Orthorhombic Hf3V2N5 from first principles

This crystal was modelled from Hf3Zr2N5 (Immm; itself made from HfN by substitution) by replacing Zr by V.

Method
The geometry is from PBEsol (VASP, 520 eV cutoff) under symmetry constraints. Single-point runs followed with r2SCAN (VASP). Values from the machine-learned potential PET-OMat-S follow a separate relaxation.

Computing times, on virtual CPUs of a shared server
Method | k-points | One run
PBEsol (VASP) | 10×10×10 | 3.6 min on 16 CPUs
r2SCAN (VASP) | 10×10×10 | 11 min on 16 CPUs
PET-OMat-S | n/a | under 1 s on 1 CPU
One run is the wall time to compute the 10-atom cell from scratch, at fixed geometry with those k-points, plus any analysis of its bands, orbitals and charges, which differs between methods.

The density of states is a broadened average over interpolated bands, and can be 20% or more from the value at the Fermi level itself. The spins were started parallel, and another order may lie lower.

Structure
The crystal is orthorhombic (Immm). Its primitive cell in extended XYZ format, in Å:
10
Lattice="0 -3.0883 0 4.3733 0 0 -2.1867 1.5442 7.6053" pbc="T T T"
N 0 -1.544 6.034
N 2.187 0 4.429
N 0 -1.544 3.177
N 2.187 0 1.571
N 0 -1.544 0
V 0 0 4.577
V 2.187 -1.544 3.029
Hf 2.187 -1.544 5.936
Hf 0 0 1.669
Hf 2.187 -1.544 0

Stability
At 0 K, PET-OMat-S finds no imaginary vibration in a supercell of 80 atoms.

Properties
Property | Method and value
Formation energy (eV/atom) | PBEsol gives −1.620, PET-OMat-S gives −1.474
Spin moment per atom (μB) | PBEsol gives 0.05, r2SCAN gives 0.35
Volume per atom (Å³) | PBEsol gives 10.27, PET-OMat-S gives 10.69
Bulk modulus (GPa) | PET-OMat-S gives 239
Density of states at E_F (states/eV per atom) | PBEsol gives 0.59, r2SCAN gives 0.34

It has no band gap in PBEsol, and the states at the Fermi level are mainly V d. With 14×14×14 k-points in place of 10×10×10, PBEsol gives a spin moment per atom of 0.01 μB.